Crystal record: Ga3AlP2Sb2 (R3m)

Ga3AlP2Sb2 was built from Ga3AlP2As2 (R3m; itself made from GaAs by substitution) by replacing As by Sb.

r2SCAN: meta-GGA DFT, gave the structure
HSE06: hybrid DFT, relaxed for itself
PBEsol: plane-wave DFT, relaxed for itself

Computing times, on virtual CPUs of a shared AMD EPYC server
Method | k-points | One run
r2SCAN | 11×11×11 | 4.2 min on 1 CPU
PBEsol | 11×11×11 | 2.4 min on 1 CPU
r2SCAN+SOC | 11×11×11 | 1.9 min on 4 CPUs
PBE0 | 4×4×4 | 54 s on 2 CPUs
HSE06 | 10×10×10 | 76 s on 16 CPUs
One run is the wall time to compute the 8-atom cell from scratch, at fixed geometry with those k-points, plus any analysis of its bands, orbitals and charges, which differs between methods. Semilocal runs correct the energies, forces and stresses of PBE0 for a coarse k-mesh, and a single run's time leaves them out.

Spin-orbit coupling is left out of the properties listed below, though the crystal holds Sb. The formation energy's elemental references include orthorhombic P. The hardness isn't simulated, but is estimated as 0.151 times the shear modulus, by Teter's empirical rule. In tests on known covalent crystals, that was typically within 20% of the measured hardness, and at times 50% off. It leaves out the hardening of real samples by alloying, dopants and other defects.

The crystal is trigonal (R3m). Its primitive cell in extended XYZ format, in Å:
8
Lattice="0.6194 -3.504 -2.0544 0 0 -4.1088 13.0297 3.5076 2.0544" pbc="T T T"
Al 3.428 -1.803 -4.109
P 11.304 -0.411 -4.109
P 1.099 -2.215 -4.109
Ga 13.636 0.001 -4.109
Ga 10.201 1.803 0
Ga 6.821 0.001 -2.054
Sb 7.592 1.342 0
Sb 4.237 -0.456 -2.054

Al has 1 P at 2.37 and 3 Sb at 2.59 Å.

At 0 K, PBEsol finds no imaginary vibration at the zone centre.

Property | r2SCAN | HSE06 | PBEsol
Band gap (eV) | 0.00 | 0.29 | 0.00
Formation energy (eV/atom) | −0.307 | −0.315 | −0.191
Volume per atom (Å³) | 24.57 | 24.61 | 24.33
Bulk modulus (GPa) | n/a | n/a | 63
Vickers hardness estimate (GPa) | n/a | n/a | 5.3
Shear modulus (GPa) | n/a | n/a | 35

It has no band gap in r2SCAN.